Orthorhombic Pb3CdTe4 from first principles

The starting structure is that of PbTe (Fm-3m), with 1/4 of the Pb replaced by Cd in one ordered arrangement.

Our DFT code relaxed the cell in PBEsol, with our DFT code's soft PAW datasets, plane waves to 420 eV, Gaussian smearing of 0.02 eV. A copy was also relaxed with the machine-learned potential PET-MAD-S 1.6, r2SCAN (our DFT code) and BEEF-vdW (VASP).

Computing times, on virtual CPUs of a shared AMD EPYC server
Method | k-points | One run
PBEsol (our DFT code) | 3×3×5 | 20 s on 1 CPU
BEEF-vdW (VASP) | 3×3×5 | not given
r2SCAN (our DFT code) | 3×3×5 | 37 s on 1 CPU
HSE06 (VASP) | 2×2×3 | not given
HSE12s+SOC (our DFT code) | 2×2×3 | 3.6 min on 2 CPUs
PET-MAD-S 1.6 | n/a | under 1 s on 1 CPU
One run is the wall time to compute the 8-atom cell from scratch, at fixed geometry with those k-points, plus any analysis of its bands, orbitals and charges, which differs between methods.

BEEF-vdW is a GGA with nonlocal correlation for dispersion forces, fitted with surface chemistry in mind.

Formation energy (eV/atom): PBEsol gives −0.334, PET-MAD-S 1.6 gives −0.488, r2SCAN gives −0.472, BEEF-vdW gives −0.381
Volume per atom (Å³): PBEsol gives 31.75, PET-MAD-S 1.6 gives 33.34, r2SCAN gives 33.12, BEEF-vdW gives 34.79
Bulk modulus (GPa): PBEsol gives 47, PET-MAD-S 1.6 gives 40
Shear modulus (GPa): PBEsol gives 21, PET-MAD-S 1.6 gives 19
Debye temperature from elasticity (K): PBEsol gives 170, PET-MAD-S 1.6 gives 163
Highest TO phonon at Γ (cm⁻¹): PBEsol gives 114, PET-MAD-S 1.6 gives 117, r2SCAN gives 117

It has no band gap in PBEsol. The tight-binding model GFN1-xTB disagrees on the bulk modulus, giving 78 GPa.

At 0 K, PBEsol finds no imaginary vibration at the zone centre.

The crystal is orthorhombic (Cmmm). Its primitive cell in POSCAR format:
Pb3CdTe4
1.0
4.4687 -6.3314 0
4.4687 6.3314 0
0 0 4.4881
Cd Te Pb
1 4 3
Direct
0 0 0.5
0.2344 0.2344 0
0.2424 0.7576 0.5
0.7576 0.2424 0.5
0.7656 0.7656 0
0 0.5 0
0.5 0.5 0.5
0.5 0 0

Cd has 6 Te at 3.07 Å.